Crystal record: In4AlAs5 (I-4m2)

The starting structure is that of InAs (F-43m), with 1/5 of the In replaced by Al in one ordered arrangement.

Method
PBEsol: plane-wave DFT (VASP), gave the structure
PET-OMat-S+D3(BJ): machine-learned potential, relaxed for itself
r2SCAN: meta-GGA DFT (VASP), at the PBEsol geometry

Computing times, on virtual CPUs of a shared server
Method | k-points | One run
PBEsol (VASP) | 6×6×6 | 3.2 min on 1 CPU
r2SCAN (VASP) | 6×6×6 | 12 min on 2 CPUs
PET-OMat-S+D3(BJ) | n/a | under 1 s on 1 CPU
One run is the wall time to compute the 10-atom cell from scratch, at fixed geometry with those k-points, plus any analysis of its bands, orbitals and charges, which differs between methods.

The hardness isn't simulated, but is estimated as 0.151 times the shear modulus, by Teter's empirical rule. In tests on known covalent crystals, that was typically within 20% of the measured hardness, and at times 50% off. It leaves out the hardening of real samples by alloying, dopants and other defects.

Structure
The crystal is tetragonal (I-4m2). Its primitive cell in extended XYZ format, in Å:
10
Lattice="0 -4.2513 0 -4.2513 0 0 2.1257 -2.1257 -14.9826" pbc="T T T"
Al 0 -2.126 -7.491
As 0 -4.251 -6.181
As -2.126 -2.126 -8.802
As 0 -4.251 -11.899
As 0 0 0
As -2.126 -2.126 -3.084
In -2.126 -4.251 -10.358
In 0 -2.126 -13.44
In 0 -2.126 -1.542
In -2.126 -4.251 -4.625

Properties
Band gap (eV): PBEsol gives 0.00, r2SCAN gives 0.52
Formation energy (eV/atom): PBEsol gives −0.232, PET-OMat-S+D3(BJ) gives −0.205
Volume per atom (Å³): PBEsol gives 27.08, PET-OMat-S+D3(BJ) gives 27.29
Bulk modulus (GPa): PBEsol gives 58, PET-OMat-S+D3(BJ) gives 57
Vickers hardness estimate (GPa): PBEsol gives 4.3, PET-OMat-S+D3(BJ) gives 4.1
Shear modulus (GPa): PBEsol gives 28, PET-OMat-S+D3(BJ) gives 27

It has no band gap in PBEsol.

Stability
At 0 K, PBEsol finds no imaginary vibration at the zone centre.